Relaxed structures: NiAl

In NiAl, every Ni atom was replaced by Co, Cu or Rh. Each began in the structure of NiAl, and the atoms and the lattice relaxed within its symmetry.

NiAl (Pm-3m), relaxed in PBE+SOC (VASP):
{"group": "Pm-3m", "cell": {"a": 2.894}, "sites": [["Al", "1a", 0, 0, 0], ["Ni", "1b", 0.5, 0.5, 0.5]]}

CoAl (Pm-3m), relaxed in PBE+SOC (VASP):
{"group": "Pm-3m", "cell": {"a": 2.852}, "sites": [["Al", "1a", 0, 0, 0], ["Co", "1b", 0.5, 0.5, 0.5]]}

CuAl (Pm-3m), unstable to distortion according to a learned potential, relaxed in PBE+SOC (VASP):
{"group": "Pm-3m", "cell": {"a": 2.995}, "sites": [["Al", "1a", 0, 0, 0], ["Cu", "1b", 0.5, 0.5, 0.5]]}

RhAl (Pm-3m), relaxed in PBE+SOC (VASP):
{"group": "Pm-3m", "cell": {"a": 3.002}, "sites": [["Al", "1a", 0, 0, 0], ["Rh", "1b", 0.5, 0.5, 0.5]]}

RhAl (Pm-3m), held on the lattice of NiAl, relaxed in PBE (Quantum ESPRESSO):
{"group": "Pm-3m", "cell": {"a": 2.894}, "sites": [["Al", "1a", 0, 0, 0], ["Rh", "1b", 0.5, 0.5, 0.5]]}

RhAl (Pm-3m), held on the lattice of NiAl, relaxed in PBE+SOC (VASP):
{"group": "Pm-3m", "cell": {"a": 2.894}, "sites": [["Al", "1a", 0, 0, 0], ["Rh", "1b", 0.5, 0.5, 0.5]]}

RhAl (Pm-3m), held on the lattice of NiAl, relaxed in LDA (SIESTA):
{"group": "Pm-3m", "cell": {"a": 2.833}, "sites": [["Al", "1a", 0, 0, 0], ["Rh", "1b", 0.5, 0.5, 0.5]]}
